Crystal record: HfTi4C5 (C2/m)

The starting structure is that of TiC (Fm-3m), with 1/5 of the Ti replaced by Hf in one ordered arrangement.

Method
Our DFT code relaxed the cell in r2SCAN, with our DFT code's soft PAW datasets, plane waves to 500 eV, Gaussian smearing of 0.1 eV. A copy was also relaxed with PBEsol (our DFT code) and the machine-learned potential PET-OMat-S.

Computing times, on virtual CPUs of a shared Intel Xeon server
Method | k-points | One run
r2SCAN (our DFT code) | 10×10×10 | 1.7 min on 4 CPUs
r2SCAN (VASP) | 10×10×10 | not given
PBEsol (our DFT code) | 10×10×10 | 2 min on 2 CPUs
r2SCAN+SOC (our DFT code) | 10×10×10 | 4.1 min on 4 CPUs
HSE06 (our DFT code) | 10×10×10 | 1.9 min on 16 CPUs
HISS (our DFT code) | 10×10×10 | 84 s on 16 CPUs
PET-OMat-S | n/a | under 1 s on 1 CPU
One run is the wall time to compute the 10-atom cell from scratch, at fixed geometry with those k-points, plus any analysis of its bands, orbitals and charges, which differs between methods.

The formation energy's elemental references include diamond-cubic C. The density of states is a broadened average over interpolated bands, and can be 20% or more from the value at the Fermi level itself.

Structure
The crystal is monoclinic (C2/m). Its primitive cell in extended XYZ format, in Å:
10
Lattice="0 -3.1124 0 -5.1534 1.5562 0.0004 -1.4049 1.5562 -6.6307" pbc="T T T"
C -5.607 1.556 -4.592
C -3.693 -1.556 -0.696
C -3.279 0 -3.315
C -2.865 1.556 -5.935
C -0.951 -1.556 -2.038
Ti -4.681 1.556 -2.675
Ti -4.211 0 -5.275
Ti -2.348 0 -1.355
Ti -1.877 -1.556 -3.956
Hf 0 -1.556 0

Properties
Property | r2SCAN | PBEsol | PET-OMat-S
Formation energy (eV/atom) | −1.031 | −0.910 | −0.864
Volume per atom (Å³) | 10.64 | 10.39 | 10.71
Bulk modulus (GPa) | n/a | n/a | 239
Density of states at E_F (states/eV per atom) | 0.13 | 0.15 | n/a

It has no band gap in r2SCAN, and the states at the Fermi level are mainly C p and Ti d. It has none in HSE06 or HISS either.

Stability
At 0 K, PET-OMat-S finds no imaginary vibration in a supercell of 40 atoms.